Relaxed structures: LiCuZnHfS4

A uniaxial stress strained LiCuZnHfS4 along [010]. Positive strain is tensile. Indices refer to the conventional cell of the ordered crystal (P222). On the tetragonal axes of the simpler crystal in which Li and Cu aren't told apart, [010] is of the type <001>. The atoms and the rest of the lattice relaxed, so that the only stress is the imposed one.

LiCuZnHfS4 (P222), relaxed in HSE06 (VASP):
{"group": "P222", "cell": {"a": 5.409, "b": 5.513, "c": 5.551}, "sites": [["Cu", "1b", 0.5, 0, 0], ["Hf", "1c", 0, 0.5, 0], ["Li", "1d", 0, 0, 0.5], ["S", "4u", 0.2566, 0.2496, 0.2489], ["Zn", "1h", 0.5, 0.5, 0.5]]}

LiCuZnHfS4 (P222), relaxed in r2SCAN (VASP):
{"group": "P222", "cell": {"a": 5.392, "b": 5.456, "c": 5.535}, "sites": [["Cu", "1b", 0.5, 0, 0], ["Hf", "1c", 0, 0.5, 0], ["Li", "1d", 0, 0, 0.5], ["S", "4u", 0.2598, 0.2473, 0.2488], ["Zn", "1h", 0.5, 0.5, 0.5]]}

LiCuZnHfS4 (P222), -2% uniaxial strain along [010], relaxed in HSE06 (VASP):
{"group": "P222", "cell": {"a": 5.402, "b": 5.442, "c": 5.595}, "sites": [["Cu", "1c", 0, 0.5, 0], ["Hf", "1b", 0.5, 0, 0], ["Li", "1d", 0, 0, 0.5], ["S", "4u", 0.2486, 0.2565, 0.7508], ["Zn", "1h", 0.5, 0.5, 0.5]]}

LiCuZnHfS4 (P222), -2% uniaxial strain along [010], relaxed in PBEsol (VASP):
{"group": "P222", "cell": {"a": 5.296, "b": 5.391, "c": 5.554}, "sites": [["Cu", "1c", 0, 0.5, 0], ["Hf", "1b", 0.5, 0, 0], ["Li", "1d", 0, 0, 0.5], ["S", "4u", 0.2443, 0.2611, 0.7509], ["Zn", "1h", 0.5, 0.5, 0.5]]}

LiCuZnHfS4 (P222), -2% uniaxial strain along [010], relaxed in r2SCAN (VASP):
{"group": "P222", "cell": {"a": 5.347, "b": 5.427, "c": 5.581}, "sites": [["Cu", "1c", 0, 0.5, 0], ["Hf", "1b", 0.5, 0, 0], ["Li", "1d", 0, 0, 0.5], ["S", "4u", 0.2464, 0.2596, 0.751], ["Zn", "1h", 0.5, 0.5, 0.5]]}

LiCuZnHfS4 (P222), -1% uniaxial strain along [010], relaxed in HSE06 (VASP):
{"group": "P222", "cell": {"a": 5.425, "b": 5.458, "c": 5.573}, "sites": [["Cu", "1b", 0.5, 0, 0], ["Hf", "1c", 0, 0.5, 0], ["Li", "1d", 0, 0, 0.5], ["S", "4u", 0.2566, 0.2491, 0.2491], ["Zn", "1h", 0.5, 0.5, 0.5]]}

LiCuZnHfS4 (P222), -1% uniaxial strain along [010], relaxed in PBEsol (VASP):
{"group": "P222", "cell": {"a": 5.35, "b": 5.375, "c": 5.529}, "sites": [["Cu", "1c", 0, 0.5, 0], ["Hf", "1b", 0.5, 0, 0], ["Li", "1d", 0, 0, 0.5], ["S", "4u", 0.2447, 0.2612, 0.751], ["Zn", "1h", 0.5, 0.5, 0.5]]}

LiCuZnHfS4 (P222), -1% uniaxial strain along [010], relaxed in r2SCAN (VASP):
{"group": "P222", "cell": {"a": 5.402, "b": 5.41, "c": 5.557}, "sites": [["Cu", "1c", 0, 0.5, 0], ["Hf", "1b", 0.5, 0, 0], ["Li", "1d", 0, 0, 0.5], ["S", "4u", 0.2469, 0.2597, 0.7511], ["Zn", "1h", 0.5, 0.5, 0.5]]}

LiCuZnHfS4 (P222), +1% uniaxial strain along [010], relaxed in HSE06 (VASP):
{"group": "P222", "cell": {"a": 5.392, "b": 5.529, "c": 5.568}, "sites": [["Cu", "1b", 0.5, 0, 0], ["Hf", "1d", 0, 0, 0.5], ["Li", "1c", 0, 0.5, 0], ["S", "4u", 0.2567, 0.2488, 0.7498], ["Zn", "1h", 0.5, 0.5, 0.5]]}

LiCuZnHfS4 (P222), +1% uniaxial strain along [010], relaxed in PBEsol (VASP):
{"group": "P222", "cell": {"a": 5.343, "b": 5.458, "c": 5.477}, "sites": [["Cu", "1b", 0.5, 0, 0], ["Hf", "1c", 0, 0.5, 0], ["Li", "1d", 0, 0, 0.5], ["S", "4u", 0.2614, 0.2455, 0.2487], ["Zn", "1h", 0.5, 0.5, 0.5]]}

LiCuZnHfS4 (P222), +1% uniaxial strain along [010], relaxed in r2SCAN (VASP):
{"group": "P222", "cell": {"a": 5.376, "b": 5.511, "c": 5.512}, "sites": [["Cu", "1b", 0.5, 0, 0], ["Hf", "1c", 0, 0.5, 0], ["Li", "1d", 0, 0, 0.5], ["S", "4u", 0.2598, 0.2478, 0.2487], ["Zn", "1h", 0.5, 0.5, 0.5]]}

LiCuZnHfS4 (P222), +2% uniaxial strain along [010], relaxed in HSE06 (VASP):
{"group": "P222", "cell": {"a": 5.376, "b": 5.506, "c": 5.623}, "sites": [["Cu", "1b", 0.5, 0, 0], ["Hf", "1d", 0, 0, 0.5], ["Li", "1c", 0, 0.5, 0], ["S", "4u", 0.2567, 0.2487, 0.7493], ["Zn", "1h", 0.5, 0.5, 0.5]]}

LiCuZnHfS4 (P222), +2% uniaxial strain along [010], relaxed in PBEsol (VASP):
{"group": "P222", "cell": {"a": 5.326, "b": 5.453, "c": 5.512}, "sites": [["Cu", "1b", 0.5, 0, 0], ["Hf", "1d", 0, 0, 0.5], ["Li", "1c", 0, 0.5, 0], ["S", "4u", 0.2614, 0.2485, 0.754], ["Zn", "1h", 0.5, 0.5, 0.5]]}

LiCuZnHfS4 (P222), +2% uniaxial strain along [010], relaxed in r2SCAN (VASP):
{"group": "P222", "cell": {"a": 5.36, "b": 5.489, "c": 5.565}, "sites": [["Cu", "1b", 0.5, 0, 0], ["Hf", "1d", 0, 0, 0.5], ["Li", "1c", 0, 0.5, 0], ["S", "4u", 0.2598, 0.2485, 0.7517], ["Zn", "1h", 0.5, 0.5, 0.5]]}

LiCuZnHfS4 (P222), +2% uniaxial strain along [010], other dimensions held, relaxed in HSE06 (VASP):
{"group": "P222", "cell": {"a": 5.408, "b": 5.551, "c": 5.623}, "sites": [["Cu", "1b", 0.5, 0, 0], ["Hf", "1d", 0, 0, 0.5], ["Li", "1c", 0, 0.5, 0], ["S", "4u", 0.2567, 0.2478, 0.7482], ["Zn", "1h", 0.5, 0.5, 0.5]]}

LiCuZnHfS4 (P222), +2% uniaxial strain along [010], other dimensions held, relaxed in PBEsol (VASP):
{"group": "P222", "cell": {"a": 5.358, "b": 5.503, "c": 5.512}, "sites": [["Cu", "1b", 0.5, 0, 0], ["Hf", "1d", 0, 0, 0.5], ["Li", "1c", 0, 0.5, 0], ["S", "4u", 0.2616, 0.2474, 0.7529], ["Zn", "1h", 0.5, 0.5, 0.5]]}

LiCuZnHfS4 (P222), +2% uniaxial strain along [010], other dimensions held, relaxed in r2SCAN (VASP):
{"group": "P222", "cell": {"a": 5.392, "b": 5.535, "c": 5.565}, "sites": [["Cu", "1b", 0.5, 0, 0], ["Hf", "1d", 0, 0, 0.5], ["Li", "1c", 0, 0.5, 0], ["S", "4u", 0.2598, 0.2476, 0.7507], ["Zn", "1h", 0.5, 0.5, 0.5]]}
